Relaxed structures: GaAl5As4Sb2

In GaAl5As4Sb2, a fraction x of the As atoms was replaced by P. Every composition used one cell of 24 atoms with 8 of these sites, and the atoms and the lattice relaxed.

GaAl5As4Sb2 (Cm), relaxed in PBEsol (VASP):
{"group": "Cm", "cell": {"a": 7.112, "b": 4.136, "c": 20.363, "beta": 90.02}, "sites": [["Al", "2a", 0.0009, 0, 0.8341], ["Al", "2a", 0.1656, 0.5, 0.0158], ["Al", "2a", 0.1671, 0.5, 0.652], ["Al", "2a", 0.1672, 0.5, 0.3333], ["Al", "2a", 0.4996, 0.5, 0.4928], ["As", "2a", 0.0013, 0, 0.6145], ["As", "2a", 0.0014, 0, 0.2959], ["As", "2a", 0.1652, 0.5, 0.1368], ["As", "2a", 0.1654, 0.5, 0.4549], ["Ga", "2a", 0.4995, 0.5, 0.1746], ["Sb", "2a", 0.0006, 0, 0.9643], ["Sb", "2a", 0.1661, 0.5, 0.7831]]}

GaAl5As4Sb2 (Cm), relaxed in optPBE-vdW (VASP):
{"group": "Cm", "cell": {"a": 7.214, "b": 4.187, "c": 20.664, "beta": 90.01}, "sites": [["Al", "2a", 0.0009, 0, 0.8338], ["Al", "2a", 0.1657, 0.5, 0.0144], ["Al", "2a", 0.167, 0.5, 0.334], ["Al", "2a", 0.1671, 0.5, 0.6529], ["Al", "2a", 0.4998, 0.5, 0.4936], ["As", "2a", 0.0009, 0, 0.2963], ["As", "2a", 0.001, 0, 0.6149], ["As", "2a", 0.1656, 0.5, 0.1351], ["As", "2a", 0.1658, 0.5, 0.4553], ["Ga", "2a", 0.4995, 0.5, 0.1743], ["Sb", "2a", 0.0002, 0, 0.9639], ["Sb", "2a", 0.1665, 0.5, 0.7836]]}

GaAl5As4Sb2 (Cm), relaxed in r2SCAN (VASP):
{"group": "Cm", "cell": {"a": 7.128, "b": 4.127, "c": 20.404, "beta": 90.0}, "sites": [["Al", "2a", 0.1666, 0.5, 0.0148], ["Al", "2a", 0.1668, 0.5, 0.3338], ["Al", "2a", 0.1669, 0.5, 0.6525], ["Al", "2a", 0.4997, 0.5, 0.8338], ["Al", "2a", 0.4998, 0.5, 0.4934], ["As", "2a", 0.0005, 0, 0.296], ["As", "2a", 0.0005, 0, 0.6146], ["As", "2a", 0.1661, 0.5, 0.4551], ["As", "2a", 0.1665, 0.5, 0.1357], ["Ga", "2a", 0.0001, 0, 0.1748], ["Sb", "2a", 0.0004, 0, 0.9642], ["Sb", "2a", 0.166, 0.5, 0.7833]]}

Ga2Al10As7PSb4 (Cm), relaxed in optPBE-vdW (VASP):
{"group": "Cm", "cell": {"a": 41.812, "b": 4.172, "c": 7.191, "beta": 99.89}, "sites": [["Al", "2a", 0.0072, 0, 0.3412], ["Al", "2a", 0.0096, 0.5, 0.8429], ["Al", "2a", 0.1661, 0, 0.4991], ["Al", "2a", 0.1666, 0.5, 0.9997], ["Al", "2a", 0.2464, 0.5, 0.7466], ["Al", "2a", 0.2467, 0, 0.2472], ["Al", "2a", 0.3264, 0, 0.6599], ["Al", "2a", 0.3267, 0.5, 0.1594], ["Al", "2a", 0.4172, 0, 0.4181], ["Al", "2a", 0.4178, 0.5, 0.916], ["As", "2a", 0.0675, 0, 0.4019], ["As", "2a", 0.1473, 0, 0.1453], ["As", "2a", 0.1474, 0.5, 0.6478], ["As", "2a", 0.227, 0, 0.5609], ["As", "2a", 0.2274, 0.5, 0.062], ["As", "2a", 0.3072, 0.5, 0.8066], ["As", "2a", 0.3075, 0, 0.3068], ["Ga", "2a", 0.0861, 0, 0.0797], ["Ga", "2a", 0.0863, 0.5, 0.5935], ["P", "2a", 0.0679, 0.5, 0.9016], ["Sb", "2a", 0.3919, 0, 0.7268], ["Sb", "2a", 0.3923, 0.5, 0.225], ["Sb", "2a", 0.4823, 0, 0.4844], ["Sb", "2a", 0.4831, 0.5, 0.9798]]}

Ga2Al10As3P5Sb4 (Cm), relaxed in optPBE-vdW (VASP):
{"group": "Cm", "cell": {"a": 41.277, "b": 4.112, "c": 7.091, "beta": 99.88}, "sites": [["Al", "2a", 0.0101, 0, 0.3427], ["Al", "2a", 0.0104, 0.5, 0.8456], ["Al", "2a", 0.1655, 0.5, 0.007], ["Al", "2a", 0.1673, 0, 0.4919], ["Al", "2a", 0.2444, 0.5, 0.737], ["Al", "2a", 0.2469, 0, 0.254], ["Al", "2a", 0.3243, 0.5, 0.1647], ["Al", "2a", 0.3251, 0, 0.6513], ["Al", "2a", 0.4173, 0.5, 0.9175], ["Al", "2a", 0.4179, 0, 0.4168], ["As", "2a", 0.1482, 0.5, 0.6468], ["As", "2a", 0.2269, 0.5, 0.063], ["As", "2a", 0.3058, 0.5, 0.8045], ["Ga", "2a", 0.0866, 0.5, 0.586], ["Ga", "2a", 0.0877, 0, 0.0892], ["P", "2a", 0.0688, 0, 0.4021], ["P", "2a", 0.0693, 0.5, 0.9043], ["P", "2a", 0.1475, 0, 0.1477], ["P", "2a", 0.2267, 0, 0.5577], ["P", "2a", 0.3063, 0, 0.3068], ["Sb", "2a", 0.3908, 0.5, 0.2259], ["Sb", "2a", 0.3912, 0, 0.7237], ["Sb", "2a", 0.4831, 0.5, 0.9821], ["Sb", "2a", 0.4837, 0, 0.4836]]}

Ga2Al10As3P5Sb4 (Cm), relaxed in r2SCAN (VASP):
{"group": "Cm", "cell": {"a": 40.842, "b": 4.064, "c": 7.016, "beta": 99.89}, "sites": [["Al", "2a", 0.01, 0, 0.3428], ["Al", "2a", 0.0103, 0.5, 0.8453], ["Al", "2a", 0.1656, 0.5, 0.0065], ["Al", "2a", 0.1672, 0, 0.4927], ["Al", "2a", 0.2446, 0.5, 0.7378], ["Al", "2a", 0.2468, 0, 0.2532], ["Al", "2a", 0.3244, 0.5, 0.164], ["Al", "2a", 0.3251, 0, 0.6517], ["Al", "2a", 0.4173, 0.5, 0.9175], ["Al", "2a", 0.4178, 0, 0.4168], ["As", "2a", 0.1481, 0.5, 0.647], ["As", "2a", 0.2268, 0.5, 0.0626], ["As", "2a", 0.3059, 0.5, 0.8046], ["Ga", "2a", 0.0869, 0.5, 0.5863], ["Ga", "2a", 0.0878, 0, 0.0891], ["P", "2a", 0.0689, 0, 0.4022], ["P", "2a", 0.0694, 0.5, 0.9041], ["P", "2a", 0.1474, 0, 0.1477], ["P", "2a", 0.2267, 0, 0.5578], ["P", "2a", 0.3063, 0, 0.3066], ["Sb", "2a", 0.3907, 0.5, 0.2255], ["Sb", "2a", 0.3912, 0, 0.7236], ["Sb", "2a", 0.4832, 0.5, 0.9826], ["Sb", "2a", 0.4836, 0, 0.4839]]}

Ga2Al10AsP7Sb4 (Cm), relaxed in optPBE-vdW (VASP):
{"group": "Cm", "cell": {"a": 41.017, "b": 4.083, "c": 7.038, "beta": 99.86}, "sites": [["Al", "2a", 0.0108, 0.5, 0.8453], ["Al", "2a", 0.0109, 0, 0.3443], ["Al", "2a", 0.1651, 0, 0.4984], ["Al", "2a", 0.1669, 0.5, 0.9996], ["Al", "2a", 0.2459, 0, 0.2391], ["Al", "2a", 0.2462, 0.5, 0.7536], ["Al", "2a", 0.3231, 0, 0.6559], ["Al", "2a", 0.3237, 0.5, 0.157], ["Al", "2a", 0.4171, 0.5, 0.9158], ["Al", "2a", 0.4175, 0, 0.4172], ["As", "2a", 0.2267, 0, 0.5607], ["Ga", "2a", 0.0883, 0.5, 0.5896], ["Ga", "2a", 0.0886, 0, 0.0881], ["P", "2a", 0.0698, 0.5, 0.9046], ["P", "2a", 0.07, 0, 0.4036], ["P", "2a", 0.1481, 0.5, 0.6485], ["P", "2a", 0.1486, 0, 0.1466], ["P", "2a", 0.2268, 0.5, 0.0609], ["P", "2a", 0.3055, 0, 0.3034], ["P", "2a", 0.3058, 0.5, 0.8065], ["Sb", "2a", 0.3898, 0, 0.7231], ["Sb", "2a", 0.3903, 0.5, 0.2245], ["Sb", "2a", 0.4832, 0.5, 0.9825], ["Sb", "2a", 0.4836, 0, 0.483]]}

GaAl5P4Sb2 (Cm), relaxed in PBEsol (VASP):
{"group": "Cm", "cell": {"a": 6.927, "b": 4.026, "c": 19.898, "beta": 90.02}, "sites": [["Al", "2a", 0.0003, 0, 0.5105], ["Al", "2a", 0.3329, 0, 0.3551], ["Al", "2a", 0.3331, 0, 0.6664], ["Al", "2a", 0.334, 0, 0.977], ["Al", "2a", 0.4992, 0.5, 0.1656], ["Ga", "2a", 0.0005, 0, 0.8217], ["P", "2a", 0.3344, 0, 0.5466], ["P", "2a", 0.3345, 0, 0.858], ["P", "2a", 0.4989, 0.5, 0.3905], ["P", "2a", 0.4991, 0.5, 0.7022], ["Sb", "2a", 0.3339, 0, 0.2213], ["Sb", "2a", 0.4991, 0.5, 0.0331]]}

GaAl5P4Sb2 (Cm), relaxed in optPBE-vdW (VASP):
{"group": "Cm", "cell": {"a": 7.013, "b": 4.07, "c": 20.144, "beta": 90.02}, "sites": [["Al", "2a", 0.0002, 0, 0.5099], ["Al", "2a", 0.333, 0, 0.3545], ["Al", "2a", 0.3331, 0, 0.666], ["Al", "2a", 0.3342, 0, 0.9778], ["Al", "2a", 0.4989, 0.5, 0.1658], ["Ga", "2a", 0.0006, 0, 0.8219], ["P", "2a", 0.3341, 0, 0.5465], ["P", "2a", 0.3344, 0, 0.8593], ["P", "2a", 0.4992, 0.5, 0.3904], ["P", "2a", 0.4993, 0.5, 0.7018], ["Sb", "2a", 0.3334, 0, 0.2208], ["Sb", "2a", 0.4995, 0.5, 0.0332]]}
